Magnetic moments of Ho2FeGa8 (P4/mmm)

The starting structure is Materials Project mp-1102211.

Method
VASP relaxed the atoms and the lattice in PBE, with PBE PAW potentials (Fe_pv, Ga_d, Ho_3), a 520 eV cutoff, Gaussian smearing of 0.1 eV and 5×5×3 k-points along the computed cell's own vectors. The spins are collinear and spin–orbit coupling is left out, so no moment has an orbital part. An atom's moment is the part within a sphere round it, so the atoms' moments needn't add up to the cell's. In a test, such moments on V to Ni lay typically 0.2 to 0.4 μB from measured ordered moments. In a test, a search of spin orders like the one below ended with antiparallel spins for three in four known antiferromagnets, and with parallel ones for seven in eight ferromagnets.

Computing times, on virtual CPUs of a shared Intel Xeon server
Method | k-points | Work | Runs | Total CPU time
PBE (VASP) | 5×5×3 | 1 cell of 22 atoms, relaxed | 8 | 6.5 h
A total includes any relaxation, mostly from another method's geometry, and further runs for band edges, spin states, other properties or references, whose cells and meshes can differ.

The 4f electrons of Ho are frozen in the core, as in Ho³⁺, so no computed moment includes theirs. By Hund's rules the free ion has 10 μB, from spin and orbit together, and a crystal's field can lower that. The PBE formation energy is against the pure elements, each relaxed by the same method, and has no fitted corrections. In a test on known compounds, such values lay typically 0.05 eV per atom from measured enthalpies, and over 0.18 in one case of ten. It doesn't show whether the crystal is stable against other compounds.

Structure
The crystal is tetragonal (P4/mmm). Its 22-atom cell in fractional coordinates:
a, b, c = 5.983, 5.983, 11.159 Å; α, β, γ = 90°, 90°, 90°
Fe 0 0 0
Fe 0.5 0.5 0
Ga 0.75 0.75 0.5
Ga 0.75 0.25 0.5
Ga 0.5 0 0.3056
Ga 0.5 0 0.6944
Ga 0.75 0.75 0.1161
Ga 0.75 0.25 0.1161
Ga 0.75 0.75 0.8839
Ga 0.75 0.25 0.8839
Ga 0.25 0.25 0.5
Ga 0.25 0.75 0.5
Ga 0 0.5 0.3056
Ga 0 0.5 0.6944
Ga 0.25 0.25 0.1161
Ga 0.25 0.75 0.1161
Ga 0.25 0.25 0.8839
Ga 0.25 0.75 0.8839
Ho 0 0 0.306
Ho 0 0 0.694
Ho 0.5 0.5 0.306
Ho 0.5 0.5 0.694

Spin moments in μB, without the 4f electrons of Ho, in the same order of atoms:
PBE: 0.99 −0.99 0.00 0.00 0.00 0.00 0.00 0.00 0.00 0.00 0.00 0.00 0.00 0.00 0.00 0.00 0.00 0.00 0.03 0.03 −0.03 −0.03

Results
Property | Method and value
Net spin moment of the 22-atom cell, without the 4f electrons of Ho | PBE gives 0.00 μB
Formation energy | PBE gives −0.440 eV/atom
Volume | PBE gives 18.16 Å³ per atom

In PBE the state given has antiparallel spins that cancel, and no gap or one of under 0.1 eV. Its spins started with sizes of 3 μB on Fe. The cell was doubled to hold this order. The crystal was first relaxed from a start with parallel spins, and two other patterns of signs were then tried at that geometry. The lower lay 8 meV per atom of Fe below the first state, so it was relaxed in its turn and is the one given. The first had no atom with a moment of 0.1 μB or more, with a net moment of 0.00 μB for this cell. So small a difference leaves the true order open. The relaxation kept the symmetry of the atoms and their starting spins. Any distortions of under 0.02 Å were then averaged out.